Sr2PtAuZn12 (I4/mmm)

This crystal was modelled from SrPtAl6 (P4/mmm) by replacing 50% of the Pt by Au in an ordered pattern, then replacing Al by Zn.

How was it computed?
The geometry is from r2SCAN (500 eV cutoff) under symmetry constraints. Values from the hybrid HSE03 and PBEsol follow a separate relaxation.

Computing times, on virtual CPUs of a shared AMD EPYC server
Method | k-points | One run
r2SCAN | 5×5×5 | 84 s on 1 CPU
PBEsol | 5×5×5 | 44 s on 1 CPU
r2SCAN+SOC | 5×5×5 | 1.8 min on 4 CPUs
HSE03 | 5×5×5 | 3.6 min on 8 CPUs
One run is the wall time to compute the 16-atom cell from scratch, at fixed geometry with those k-points, plus any analysis of its bands, orbitals and charges, which differs between methods.

HSE03 tends to make a metal's bands too wide and its moments too large, so a GGA is often nearer to measurement. HSE03 is the screened hybrid HSE with about the range that was first printed for it, which is shorter than HSE06's. The density of states is a broadened average over interpolated bands, and can be 20% or more from the value at the Fermi level itself.

Where are the atoms?
The crystal is tetragonal (I4/mmm). Its primitive cell in POSCAR format:
Sr2PtAuZn12
1.0
-4.4106 4.4106 0
-4.4106 -4.4106 0
4.4106 0 7.8825
Zn Sr Au Pt
12 2 1 1
Direct
0.0796 0.5796 0.1593
0.5796 0.0796 0.1593
0.4204 0.9204 0.8407
0.9204 0.4204 0.8407
0.4191 0.9093 0.3284
0.9093 0.4191 0.3284
0.5907 0.0809 0.6716
0.0809 0.5907 0.6716
0.9093 0.9093 0.3284
0.4191 0.4191 0.3284
0.0809 0.0809 0.6716
0.5907 0.5907 0.6716
0.0017 0.0017 0.0035
0.4983 0.4983 0.9965
0.25 0.25 0.5
0.75 0.75 0.5

What does the calculation predict?
Formation energy (eV/atom): r2SCAN gives −0.246, PBEsol gives −0.199
Volume per atom (Å³): r2SCAN gives 19.17, HSE03 gives 20.06, PBEsol gives 18.76
Bulk modulus (GPa): r2SCAN gives 67, PBEsol gives 69
Density of states within 0.4 eV of E_F (states/eV per atom): r2SCAN gives 0.42, HSE03 gives 0.41, PBEsol gives 0.44
Shear modulus (GPa): r2SCAN gives 11
Highest phonon at Γ (cm⁻¹): PBEsol gives 199

It has no band gap in r2SCAN. It has none in HSE03 either.

What is known of its stability?
At 0 K, PBEsol finds it unstable, with imaginary vibration at the zone centre (down to 43i cm⁻¹).